Relaxed structures: Sc4InN5

Biaxial strain was applied to Sc4InN5 in the (0001) plane. Positive strain is tensile. Indices refer to the conventional cell of the ordered crystal (R-3m). On the cubic axes of the simpler crystal in which Sc and In aren't told apart, (0001) is of the type {111}. The atoms and the rest of the lattice relaxed, so that the only stress is the imposed one.

Sc4InN5 (R-3m), +1% biaxial strain in the (0001) plane, relaxed in r2SCAN (VASP):
{"group": "R-3m", "cell": {"a": 3.25, "c": 38.978}, "sites": [["In", "3a", 0, 0, 0], ["N", "3b", 0, 0, 0.5], ["N", "6c", 0, 0, 0.1004], ["N", "6c", 0, 0, 0.2983], ["Sc", "6c", 0, 0, 0.1998], ["Sc", "6c", 0, 0, 0.4004]]}

Sc4InN5 (R-3m), +1% biaxial strain in the (0001) plane, relaxed in PBEsol (VASP):
{"group": "R-3m", "cell": {"a": 3.23, "c": 38.654}, "sites": [["In", "3a", 0, 0, 0], ["N", "3b", 0, 0, 0.5], ["N", "6c", 0, 0, 0.1005], ["N", "6c", 0, 0, 0.298], ["Sc", "6c", 0, 0, 0.1998], ["Sc", "6c", 0, 0, 0.4005]]}

Sc4InN5 (R-3m), +2% biaxial strain in the (0001) plane, relaxed in r2SCAN (VASP):
{"group": "R-3m", "cell": {"a": 3.282, "c": 38.8}, "sites": [["In", "3a", 0, 0, 0], ["N", "3b", 0, 0, 0.5], ["N", "6c", 0, 0, 0.1003], ["N", "6c", 0, 0, 0.2983], ["Sc", "6c", 0, 0, 0.1998], ["Sc", "6c", 0, 0, 0.4004]]}

Sc4InN5 (R-3m), +2% biaxial strain in the (0001) plane, relaxed in PBEsol (VASP):
{"group": "R-3m", "cell": {"a": 3.262, "c": 38.462}, "sites": [["In", "3a", 0, 0, 0], ["N", "3b", 0, 0, 0.5], ["N", "6c", 0, 0, 0.1004], ["N", "6c", 0, 0, 0.298], ["Sc", "6c", 0, 0, 0.1998], ["Sc", "6c", 0, 0, 0.4005]]}

Sc4InN5 (R-3m), +3% biaxial strain in the (0001) plane, relaxed in r2SCAN (VASP):
{"group": "R-3m", "cell": {"a": 3.315, "c": 38.623}, "sites": [["In", "3a", 0, 0, 0], ["N", "3b", 0, 0, 0.5], ["N", "6c", 0, 0, 0.1003], ["N", "6c", 0, 0, 0.2983], ["Sc", "6c", 0, 0, 0.1998], ["Sc", "6c", 0, 0, 0.4003]]}

Sc4InN5 (R-3m), +3% biaxial strain in the (0001) plane, other dimensions held, relaxed in r2SCAN (VASP):
{"group": "R-3m", "cell": {"a": 3.315, "c": 39.148}, "sites": [["In", "3a", 0, 0, 0], ["N", "3b", 0, 0, 0.5], ["N", "6c", 0, 0, 0.1003], ["N", "6c", 0, 0, 0.2983], ["Sc", "6c", 0, 0, 0.1998], ["Sc", "6c", 0, 0, 0.4004]]}
